Relaxed structures: InGaPSb

One point defect at a time was put into InGaPSb: P vacancy; In-on-Sb antisite; H interstitial. The perfect cell has 32 atoms. Its lattice was held, and the atoms relaxed.

A neutral P vacancy in InGaPSb (P2221), 32-atom cell, relaxed in PBE:
{"group": "C2", "cell": {"a": 17.165, "b": 12.214, "c": 12.09, "beta": 134.78}, "sites": [["Ga", "4c", 0.1121, 0.2514, 0.989], ["Ga", "4c", 0.1146, 0.7558, 0.4895], ["Ga", "4c", 0.1146, 0.2565, 0.486], ["Ga", "4c", 0.1379, 0.7176, 0.9726], ["In", "4c", 0.0754, 0.9954, 0.1767], ["In", "4c", 0.1068, 0.0075, 0.731], ["In", "4c", 0.1147, 0.4952, 0.2441], ["In", "4c", 0.1181, 0.4993, 0.7301], ["P", "2a", 0, 0.3657, 0], ["P", "2b", 0, 0.3632, 0.5], ["P", "2b", 0, 0.8676, 0.5], ["P", "4c", 0.0018, 0.1415, 0.2501], ["P", "4c", 0.0033, 0.627, 0.2651], ["Sb", "4c", 0.2345, 0.8773, 0.4706], ["Sb", "4c", 0.2422, 0.1346, 0.252], ["Sb", "4c", 0.2467, 0.6359, 0.2496], ["Sb", "4c", 0.2486, 0.3743, 0.0045]]}

A neutral In-on-Sb antisite in InGaPSb (P2221), 32-atom cell, relaxed in PBE:
32
Lattice="-6.1072 -6.0923 -6.0449 6.1072 6.0923 -6.0449 6.1072 -6.0923 -6.0449" pbc="T T T"
In 6.172 -4.819 -16.516
P 4.442 -6.15 -15.101
Ga 3.073 -4.727 -13.635
Sb 4.553 -3.047 -12.186
P 1.638 -6.011 -12.115
P 1.656 -0.045 -12.091
In -0.051 -4.658 -10.629
In 6.144 -4.704 -10.608
Ga 3.091 -1.403 -10.619
Ga 9.139 -1.362 -10.609
In 6.079 1.374 -10.564
Ga 2.965 -7.265 -10.502
In 1.741 -9.139 -9.067
P -1.665 -6.035 -9.079
P 4.487 -6.008 -9.053
Sb 1.635 -3.046 -9.067
Sb 7.759 -3.046 -9.067
P 4.487 -0.084 -9.081
In 0.065 -7.366 -7.663
Ga 2.965 1.172 -7.633
Ga -3.075 -4.731 -7.525
Ga 3.091 -4.69 -7.515
In -0.051 -1.434 -7.506
In 6.144 -1.389 -7.527
Sb 4.353 3.039 -6.156
P 1.656 -6.047 -6.043
P 1.638 -0.081 -6.02
Sb -1.754 -3.039 -5.933
Sb 4.553 -3.045 -5.949
Ga 3.073 -1.366 -4.499
Sb 1.635 -3.046 -3.022
In -0.029 -1.374 -1.526

A neutral H interstitial in InGaPSb (P2221), 32-atom cell, relaxed in PBE:
33
Lattice="-6.1072 -6.0923 -6.0449 6.1072 6.0923 -6.0449 6.1072 -6.0923 -6.0449" pbc="T T T"
In 6.107 -4.755 -16.605
P 4.445 -6.103 -15.106
Sb 7.709 -3.085 -15.071
Ga 3.006 -4.801 -13.605
P 1.582 -6.134 -12.099
Sb 4.395 -3.102 -12.078
P 7.667 -0.07 -11.995
P 1.665 -0.041 -12.038
In 6.565 -4.433 -10.987
Ga 2.931 -7.503 -10.593
In -0.024 -4.735 -10.58
Ga 3.041 -1.396 -10.512
Ga 9.165 -1.371 -10.536
In 6.086 1.375 -10.539
H 4.826 -5.183 -9.62
P 4.468 -0.031 -9.077
P -1.643 -6.111 -9.049
Sb 1.605 -3.093 -9.032
Sb 7.809 -3.05 -8.966
Sb 7.74 3.044 -9.046
P 4.195 -6.238 -8.859
In -0.047 -1.4 -7.568
Ga 3.114 1.333 -7.603
In -0.05 -7.499 -7.526
Ga -3.022 -4.801 -7.497
In 6.04 -1.418 -7.55
Ga 2.882 -4.77 -7.402
P 1.776 -0.117 -6.155
Sb 4.443 -3.112 -6.022
Sb -1.66 -3.048 -6.004
Sb 4.448 3.04 -6.039
Ga 3.099 -1.396 -4.494
In 0.024 -1.382 -1.46
